Relaxed structures: Ba2ScNbO6

In Ba2ScNbO6, every Ba atom was replaced by Mg, Ca or Sr. Each began in the structure of Ba2ScNbO6, and the atoms and the lattice relaxed within its symmetry.

Ba2ScNbO6 (Fm-3m), relaxed in BEEF-vdW (VASP):
{"group": "Fm-3m", "cell": {"a": 8.311}, "sites": [["Ba", "8c", 0.25, 0.25, 0.25], ["Nb", "4b", 0, 0, 0.5], ["O", "24e", 0, 0, 0.2574], ["Sc", "4a", 0, 0, 0]]}

Mg2ScNbO6 (Fm-3m), unstable to distortion according to a learned potential, relaxed in BEEF-vdW (VASP):
{"group": "Fm-3m", "cell": {"a": 7.996}, "sites": [["Mg", "8c", 0.25, 0.25, 0.25], ["Nb", "4b", 0, 0, 0.5], ["O", "24e", 0, 0, 0.2546], ["Sc", "4a", 0, 0, 0]]}

Ca2ScNbO6 (Fm-3m), unstable to distortion according to a learned potential, relaxed in BEEF-vdW (VASP):
{"group": "Fm-3m", "cell": {"a": 8.088}, "sites": [["Ca", "8c", 0.25, 0.25, 0.25], ["Nb", "4b", 0, 0, 0.5], ["O", "24e", 0, 0, 0.2554], ["Sc", "4a", 0, 0, 0]]}

Sr2ScNbO6 (Fm-3m), unstable to distortion according to a learned potential, relaxed in BEEF-vdW (VASP):
{"group": "Fm-3m", "cell": {"a": 8.178}, "sites": [["Nb", "4b", 0, 0, 0.5], ["O", "24e", 0, 0, 0.2562], ["Sc", "4a", 0, 0, 0], ["Sr", "8c", 0.25, 0.25, 0.25]]}

Sr2ScNbO6 (Fm-3m), held on the lattice of Ba2ScNbO6, relaxed in BEEF-vdW (VASP):
{"group": "Fm-3m", "cell": {"a": 8.311}, "sites": [["Nb", "4b", 0, 0, 0.5], ["O", "24e", 0, 0, 0.2572], ["Sc", "4a", 0, 0, 0], ["Sr", "8c", 0.25, 0.25, 0.25]]}
